W2Mn2CS (Pmn21)

W2Mn2CS was built from W2Co2CS (Pmn21; itself made from CoWP by substitution) by replacing Co by Mn.

PBE: plane-wave DFT (VASP), gave the structure

Computing times, on virtual CPUs of a shared server
Method | k-points | One run
PBE (VASP) | 8×6×5 | 3.6 min on 8 CPUs
r2SCAN (VASP) | 8×6×5 | 9 min on 8 CPUs
One run is the wall time to compute the 12-atom cell from scratch, at fixed geometry with those k-points, plus any analysis of its bands, orbitals and charges, which differs between methods.

An atom moved by 0.8 Å as the cell relaxed, so its bonds may not be those that it was built with. The cell's proportions changed by 72% as it relaxed. The properties listed below are for a state without spin. A further run found that under PBEsol, which tends to favour moments less than PBE does, a magnetic state lies lower, so the missing moment very likely comes from the set-up. The formation energy's elemental references include diamond-cubic C, antiferromagnetic fcc Mn and the S8 molecule. The density of states is a broadened average over interpolated bands, and can be 20% or more from the value at the Fermi level itself.

The crystal is orthorhombic (Pmn21). Its primitive cell in POSCAR format:
W2Mn2CS
1.0
0 0 2.8968
6.687 0 0
0 7.2122 0
C S Mn W
2 2 4 4
Direct
0.5 0.0258 0.6703
0 0.9742 0.1703
0.5 0.511 0.8218
0 0.489 0.3218
0.5 0.9045 0.9772
0.5 0.4346 0.5321
0 0.5654 0.0321
0 0.0955 0.4772
0.5 0.8002 0.3248
0.5 0.2231 0.1738
0 0.7769 0.6738
0 0.1998 0.8248

In PBE it is unstable against its elements, as long as it has no moment.

Method | Formation energy (eV/atom) | Volume per atom (Å³) | Density of states within 0.4 eV of E_F (states/eV per atom)
PBE | 0.022 | 11.64 | 0.88

It has no band gap in PBE, and the states at the Fermi level are mainly Mn d and W d. The machine-learned potential SevenNet-0 has no result, as it relaxes the crystal to another structure.